Relaxed structures: Ba3Si6N2O12

In Ba3Si6N2O12, one N atom in 4 was replaced by C or As. All runs used one cell of 46 atoms, in which the atoms and the lattice relaxed.

Ba3Si6N2O12 (P-3), relaxed in HSE06 (VASP):
{"group": "P-3", "cell": {"a": 7.527, "c": 6.519}, "sites": [["Ba", "1a", 0, 0, 0], ["Ba", "2d", "1/3", "2/3", 0.1004], ["N", "2d", "1/3", "2/3", 0.5643], ["O", "6g", 0.0146, 0.3184, 0.4126], ["O", "6g", 0.0642, 0.3609, 0.8282], ["Si", "6g", 0.1719, 0.4074, 0.61]]}

Ba3Si6N2O12 (P-3), relaxed in PBEsol (VASP):
{"group": "P-3", "cell": {"a": 7.508, "c": 6.437}, "sites": [["Ba", "1a", 0, 0, 0], ["Ba", "2d", "1/3", "2/3", 0.8979], ["N", "2d", "1/3", "2/3", 0.4343], ["O", "6g", 0.0162, 0.6983, 0.5935], ["O", "6g", 0.0579, 0.6985, 0.1669], ["Si", "6g", 0.1695, 0.7633, 0.3877]]}

C substituting for N in Ba3Si6N2O12 (P-3), 1 in 4, spin-polarized, relaxed in HSE06 (VASP):
{"group": "P3", "cell": {"a": 7.569, "c": 13.014}, "sites": [["Ba", "1a", 0, 0, 0.4993], ["Ba", "1a", 0, 0, 0.995], ["Ba", "1b", "1/3", "2/3", 0.4513], ["Ba", "1b", "1/3", "2/3", 0.9514], ["Ba", "1c", "2/3", "1/3", 0.0501], ["Ba", "1c", "2/3", "1/3", 0.5496], ["C", "1b", "1/3", "2/3", 0.212], ["N", "1b", "1/3", "2/3", 0.7192], ["N", "1c", "2/3", "1/3", 0.2825], ["N", "1c", "2/3", "1/3", 0.7804], ["O", "3d", 0.0132, 0.6965, 0.7933], ["O", "3d", 0.0156, 0.698, 0.2964], ["O", "3d", 0.0613, 0.7099, 0.0851], ["O", "3d", 0.0671, 0.7045, 0.5858], ["O", "3d", 0.3111, 0.0213, 0.2065], ["O", "3d", 0.3187, 0.0136, 0.7065], ["O", "3d", 0.3635, 0.0655, 0.415], ["O", "3d", 0.3647, 0.0659, 0.9137], ["Si", "3d", 0.1672, 0.7722, 0.195], ["Si", "3d", 0.1727, 0.7647, 0.6955], ["Si", "3d", 0.4075, 0.1738, 0.3061], ["Si", "3d", 0.4087, 0.1725, 0.8043]]}

C substituting for N in Ba3Si6N2O12 (P-3), 1 in 4, spin-polarized, relaxed in PBEsol (VASP):
{"group": "P3", "cell": {"a": 7.547, "c": 12.841}, "sites": [["Ba", "1a", 0, 0, 0.4982], ["Ba", "1a", 0, 0, 0.9961], ["Ba", "1b", "1/3", "2/3", 0.4496], ["Ba", "1b", "1/3", "2/3", 0.95], ["Ba", "1c", "2/3", "1/3", 0.051], ["Ba", "1c", "2/3", "1/3", 0.5506], ["C", "1b", "1/3", "2/3", 0.2118], ["N", "1b", "1/3", "2/3", 0.7179], ["N", "1c", "2/3", "1/3", 0.2825], ["N", "1c", "2/3", "1/3", 0.7819], ["O", "3d", 0.015, 0.6985, 0.7964], ["O", "3d", 0.0173, 0.7005, 0.2998], ["O", "3d", 0.0556, 0.7036, 0.0829], ["O", "3d", 0.0601, 0.7001, 0.5832], ["O", "3d", 0.3095, 0.0233, 0.203], ["O", "3d", 0.3187, 0.0153, 0.7035], ["O", "3d", 0.3619, 0.0591, 0.9164], ["O", "3d", 0.3627, 0.0589, 0.4172], ["Si", "3d", 0.1659, 0.7707, 0.1944], ["Si", "3d", 0.1703, 0.7636, 0.6941], ["Si", "3d", 0.4063, 0.1715, 0.3069], ["Si", "3d", 0.4073, 0.1701, 0.8057]]}

C substituting for N in Ba3Si6N2O12 (P-3), 1 in 4, spin-polarized, relaxed in r2SCAN (VASP):
{"group": "P3", "cell": {"a": 7.56, "c": 12.947}, "sites": [["Ba", "1a", 0, 0, 0.4985], ["Ba", "1a", 0, 0, 0.9955], ["Ba", "1b", "1/3", "2/3", 0.4498], ["Ba", "1b", "1/3", "2/3", 0.9502], ["Ba", "1c", "2/3", "1/3", 0.0512], ["Ba", "1c", "2/3", "1/3", 0.5507], ["C", "1b", "1/3", "2/3", 0.2124], ["N", "1b", "1/3", "2/3", 0.7181], ["N", "1c", "2/3", "1/3", 0.2828], ["N", "1c", "2/3", "1/3", 0.7814], ["O", "3d", 0.0142, 0.6976, 0.7944], ["O", "3d", 0.0162, 0.6998, 0.2979], ["O", "3d", 0.0587, 0.7062, 0.085], ["O", "3d", 0.0634, 0.702, 0.5853], ["O", "3d", 0.3106, 0.0221, 0.205], ["O", "3d", 0.3185, 0.0145, 0.7052], ["O", "3d", 0.3634, 0.0625, 0.9141], ["O", "3d", 0.3635, 0.0617, 0.4151], ["Si", "3d", 0.1671, 0.7718, 0.1951], ["Si", "3d", 0.1721, 0.7647, 0.6949], ["Si", "3d", 0.407, 0.173, 0.3062], ["Si", "3d", 0.408, 0.1719, 0.8047]]}

As substituting for N in Ba3Si6N2O12 (P-3), 1 in 4, relaxed in HSE06 (VASP):
{"group": "P3", "cell": {"a": 7.691, "c": 13.108}, "sites": [["As", "1b", "1/3", "2/3", 0.245], ["Ba", "1a", 0, 0, 0.4873], ["Ba", "1a", 0, 0, 0.9728], ["Ba", "1b", "1/3", "2/3", 0.4765], ["Ba", "1b", "1/3", "2/3", 0.9615], ["Ba", "1c", "2/3", "1/3", 0.0491], ["Ba", "1c", "2/3", "1/3", 0.546], ["N", "1b", "1/3", "2/3", 0.7209], ["N", "1c", "2/3", "1/3", 0.2819], ["N", "1c", "2/3", "1/3", 0.7766], ["O", "3d", 0.0088, 0.6969, 0.795], ["O", "3d", 0.0514, 0.7319, 0.0805], ["O", "3d", 0.0664, 0.7105, 0.5912], ["O", "3d", 0.2662, 0.2661, 0.2919], ["O", "3d", 0.3202, 0.0095, 0.7107], ["O", "3d", 0.3307, 0.0255, 0.2001], ["O", "3d", 0.375, 0.0635, 0.413], ["O", "3d", 0.3762, 0.0712, 0.9131], ["Si", "3d", 0.1481, 0.7905, 0.1906], ["Si", "3d", 0.1718, 0.7651, 0.7001], ["Si", "3d", 0.4099, 0.1653, 0.3037], ["Si", "3d", 0.4134, 0.174, 0.8041]]}

As substituting for N in Ba3Si6N2O12 (P-3), 1 in 4, relaxed in PBEsol (VASP):
{"group": "P3", "cell": {"a": 7.652, "c": 12.96}, "sites": [["As", "1b", "1/3", "2/3", 0.246], ["Ba", "1a", 0, 0, 0.4851], ["Ba", "1a", 0, 0, 0.9708], ["Ba", "1b", "1/3", "2/3", 0.4772], ["Ba", "1b", "1/3", "2/3", 0.9602], ["Ba", "1c", "2/3", "1/3", 0.0507], ["Ba", "1c", "2/3", "1/3", 0.5476], ["N", "1b", "1/3", "2/3", 0.7206], ["N", "1c", "2/3", "1/3", 0.283], ["N", "1c", "2/3", "1/3", 0.7777], ["O", "3d", 0.0006, 0.7403, 0.2944], ["O", "3d", 0.0098, 0.7005, 0.7988], ["O", "3d", 0.0443, 0.7269, 0.0777], ["O", "3d", 0.0581, 0.705, 0.5896], ["O", "3d", 0.3209, 0.011, 0.7075], ["O", "3d", 0.3332, 0.0269, 0.1964], ["O", "3d", 0.374, 0.0555, 0.4152], ["O", "3d", 0.3745, 0.0622, 0.9153], ["Si", "3d", 0.1452, 0.7893, 0.1892], ["Si", "3d", 0.1686, 0.7635, 0.6995], ["Si", "3d", 0.4086, 0.1613, 0.3046], ["Si", "3d", 0.4123, 0.1705, 0.8055]]}

As substituting for N in Ba3Si6N2O12 (P-3), 1 in 4, relaxed in r2SCAN (VASP):
{"group": "P3", "cell": {"a": 7.673, "c": 13.046}, "sites": [["As", "1b", "1/3", "2/3", 0.2419], ["Ba", "1a", 0, 0, 0.4872], ["Ba", "1a", 0, 0, 0.9703], ["Ba", "1b", "1/3", "2/3", 0.4743], ["Ba", "1b", "1/3", "2/3", 0.9598], ["Ba", "1c", "2/3", "1/3", 0.0507], ["Ba", "1c", "2/3", "1/3", 0.5479], ["N", "1b", "1/3", "2/3", 0.7208], ["N", "1c", "2/3", "1/3", 0.283], ["N", "1c", "2/3", "1/3", 0.7772], ["O", "3d", 0.0002, 0.7359, 0.2936], ["O", "3d", 0.0092, 0.6987, 0.7967], ["O", "3d", 0.0451, 0.7298, 0.0803], ["O", "3d", 0.0616, 0.7067, 0.5912], ["O", "3d", 0.3199, 0.0103, 0.7091], ["O", "3d", 0.3308, 0.0261, 0.1991], ["O", "3d", 0.3745, 0.0584, 0.4135], ["O", "3d", 0.3759, 0.066, 0.9131], ["Si", "3d", 0.1459, 0.7906, 0.1902], ["Si", "3d", 0.1706, 0.7645, 0.6999], ["Si", "3d", 0.4094, 0.1637, 0.3044], ["Si", "3d", 0.4129, 0.1726, 0.8044]]}
